Relaxed structures: CoNiAl5

In CoNiAl5, every Ni atom was replaced by Cu or Pt. Each began in the structure of CoNiAl5, and the atoms and the lattice relaxed within its symmetry.

CoNiAl5 (Cm), relaxed in r2SCAN:
{"group": "Cm", "cell": {"a": 8.71, "b": 2.76, "c": 7.901, "beta": 92.68}, "sites": [["Al", "2a", 0.1519, 0, 0.5561], ["Al", "2a", 0.1871, 0.5, 0.8797], ["Al", "2a", 0.2912, 0, 0.142], ["Al", "2a", 0.3828, 0.5, 0.413], ["Al", "2a", 0.4186, 0, 0.7319], ["Co", "2a", 0.4766, 0.5, 0.9881], ["Ni", "2a", 0.0919, 0.5, 0.2892]]}

CoCuAl5 (Cm), relaxed in r2SCAN:
{"group": "Cm", "cell": {"a": 8.766, "b": 2.787, "c": 7.992, "beta": 93.12}, "sites": [["Al", "2a", 0.1476, 0, 0.5656], ["Al", "2a", 0.1899, 0.5, 0.8815], ["Al", "2a", 0.3017, 0, 0.1391], ["Al", "2a", 0.3752, 0.5, 0.4202], ["Al", "2a", 0.4188, 0, 0.735], ["Co", "2a", 0.4812, 0.5, 0.9851], ["Cu", "2a", 0.0855, 0.5, 0.2736]]}

CoPtAl5 (Cm), relaxed in r2SCAN:
{"group": "Cm", "cell": {"a": 8.803, "b": 2.797, "c": 8.095, "beta": 93.36}, "sites": [["Al", "2a", 0.1464, 0, 0.5692], ["Al", "2a", 0.1872, 0.5, 0.8806], ["Al", "2a", 0.305, 0, 0.1371], ["Al", "2a", 0.3761, 0.5, 0.4226], ["Al", "2a", 0.4175, 0, 0.7285], ["Co", "2a", 0.4738, 0.5, 0.9742], ["Pt", "2a", 0.0939, 0.5, 0.2877]]}

CoPtAl5 (Cm), held on the lattice of CoNiAl5, relaxed in r2SCAN:
{"group": "Cm", "cell": {"a": 8.711, "b": 2.76, "c": 7.899, "beta": 92.68}, "sites": [["Al", "2a", 0.1458, 0, 0.5705], ["Al", "2a", 0.1879, 0.5, 0.8791], ["Al", "2a", 0.3049, 0, 0.1367], ["Al", "2a", 0.3751, 0.5, 0.4244], ["Al", "2a", 0.4177, 0, 0.7281], ["Co", "2a", 0.4757, 0.5, 0.9757], ["Pt", "2a", 0.0928, 0.5, 0.2855]]}
